Relaxed structures: Al2BP3

In Al2BP3, every P atom was replaced by As or Sb. Each began in the structure of Al2BP3, and the atoms and the lattice relaxed within its symmetry.

Al2BP3 (I-4m2), relaxed in TM (VASP):
{"group": "I-4m2", "cell": {"a": 3.586, "c": 15.988}, "sites": [["Al", "4e", 0, 0, 0.1591], ["B", "2b", 0, 0, 0.5], ["P", "2d", 0, 0.5, 0.75], ["P", "4f", 0, 0.5, 0.0667]]}

Al2BP3 (I-4m2), relaxed in HSE06 (VASP):
{"group": "I-4m2", "cell": {"a": 3.598, "c": 16.016}, "sites": [["Al", "4e", 0, 0, 0.1593], ["B", "2b", 0, 0, 0.5], ["P", "2d", 0, 0.5, 0.75], ["P", "4f", 0, 0.5, 0.067]]}

Al2BAs3 (I-4m2), relaxed in TM (VASP):
{"group": "I-4m2", "cell": {"a": 3.749, "c": 16.578}, "sites": [["Al", "4e", 0, 0, 0.1597], ["As", "2d", 0, 0.5, 0.75], ["As", "4f", 0, 0.5, 0.0678], ["B", "2b", 0, 0, 0.5]]}

Al2BAs3 (I-4m2), relaxed in HSE06 (VASP):
{"group": "I-4m2", "cell": {"a": 3.762, "c": 16.607}, "sites": [["Al", "4e", 0, 0, 0.1599], ["As", "2d", 0, 0.5, 0.75], ["As", "4f", 0, 0.5, 0.0682], ["B", "2b", 0, 0, 0.5]]}

Al2BSb3 (I-4m2), relaxed in r2SCAN (VASP):
{"group": "I-4m2", "cell": {"a": 4.128, "c": 18.039}, "sites": [["Al", "4e", 0, 0, 0.1601], ["B", "2b", 0, 0, 0.5], ["Sb", "2d", 0, 0.5, 0.75], ["Sb", "4f", 0, 0.5, 0.0692]]}

Al2BSb3 (I-4m2), relaxed in LDA (GPAW):
{"group": "I-4m2", "cell": {"a": 4.056, "c": 17.813}, "sites": [["Al", "4e", 0, 0, 0.1597], ["B", "2b", 0, 0, 0.5], ["Sb", "2d", 0, 0.5, 0.75], ["Sb", "4f", 0, 0.5, 0.0682]]}

Al2BSb3 (I-4m2), relaxed in TM (VASP):
{"group": "I-4m2", "cell": {"a": 4.087, "c": 17.96}, "sites": [["Al", "4e", 0, 0, 0.1596], ["B", "2b", 0, 0, 0.5], ["Sb", "2d", 0, 0.5, 0.75], ["Sb", "4f", 0, 0.5, 0.0681]]}

Al2BSb3 (I-4m2), relaxed in HSE06 (VASP):
{"group": "I-4m2", "cell": {"a": 4.106, "c": 18.014}, "sites": [["Al", "4e", 0, 0, 0.1599], ["B", "2b", 0, 0, 0.5], ["Sb", "2d", 0, 0.5, 0.75], ["Sb", "4f", 0, 0.5, 0.0688]]}

Al2BAs3 (I-4m2), held on the lattice of Al2BP3, relaxed in r2SCAN (VASP):
{"group": "I-4m2", "cell": {"a": 3.609, "c": 16.01}, "sites": [["Al", "4e", 0, 0, 0.1598], ["As", "2d", 0, 0.5, 0.75], ["As", "4f", 0, 0.5, 0.0678], ["B", "2b", 0, 0, 0.5]]}

Al2BAs3 (I-4m2), held on the lattice of Al2BP3, relaxed in LDA (GPAW):
{"group": "I-4m2", "cell": {"a": 3.572, "c": 15.936}, "sites": [["Al", "4e", 0, 0, 0.1594], ["As", "2d", 0, 0.5, 0.75], ["As", "4f", 0, 0.5, 0.067], ["B", "2b", 0, 0, 0.5]]}

Al2BAs3 (I-4m2), held on the lattice of Al2BP3, relaxed in TM (VASP):
{"group": "I-4m2", "cell": {"a": 3.586, "c": 15.988}, "sites": [["Al", "4e", 0, 0, 0.1594], ["As", "2d", 0, 0.5, 0.75], ["As", "4f", 0, 0.5, 0.067], ["B", "2b", 0, 0, 0.5]]}

Al2BAs3 (I-4m2), held on the lattice of Al2BP3, relaxed in HSE06 (VASP):
{"group": "I-4m2", "cell": {"a": 3.597, "c": 16.016}, "sites": [["Al", "4e", 0, 0, 0.1596], ["As", "2d", 0, 0.5, 0.75], ["As", "4f", 0, 0.5, 0.0674], ["B", "2b", 0, 0, 0.5]]}
